Computed properties of Ca4NiCu3 (Pmm2)

The starting structure is a calculated one from the Alexandria database (agm006105059).

We optimised the atoms and lattice with plane-wave PBEsol in VASP, keeping the symmetry. For comparison we relaxed it with the machine-learned potential PET-OMat-S.

Computing times, on virtual CPUs of a shared Intel Xeon server
Method | k-points | One run
PBEsol (VASP) | 9×9×4 | 1.9 min on 6 CPUs
r2SCAN (VASP) | 9×9×4 | 6.3 min on 6 CPUs
TM (VASP) | 9×9×4 | 45 min on 6 CPUs
r2SCAN-L (VASP) | 9×9×4 | 7.8 min on 6 CPUs
PET-OMat-S | n/a | under 1 s on 1 CPU
One run is the wall time to compute the 8-atom cell from scratch, at fixed geometry with those k-points, plus any analysis of its bands, orbitals and charges, which differs between methods.

The properties listed below are for a state with no moment on Ni. The density of states is a broadened average over interpolated bands, and can be 20% or more from the value at the Fermi level itself.

The crystal is orthorhombic (Pmm2). Its primitive cell in extended XYZ format, in Å:
8
Lattice="4.0624 0 0 0 4.1441 0 0 0 10.6024" pbc="T T T"
Ca 0 0 0.01
Ca 0 2.072 3.103
Ca 2.031 0 5.455
Ca 2.031 2.072 8.371
Ni 0 0 7.501
Cu 0 2.072 6.276
Cu 2.031 0 2.209
Cu 2.031 2.072 0.945

Formation energy (eV/atom): PBEsol gives −0.099, PET-OMat-S gives −0.146
Volume per atom (Å³): PBEsol gives 22.31, PET-OMat-S gives 23.13
Bulk modulus (GPa): PET-OMat-S gives 39
Density of states at E_F (states/eV per atom): PBEsol gives 0.46

It has no band gap in PBEsol.

At 0 K, PET-OMat-S finds no imaginary vibration in a supercell of 32 atoms.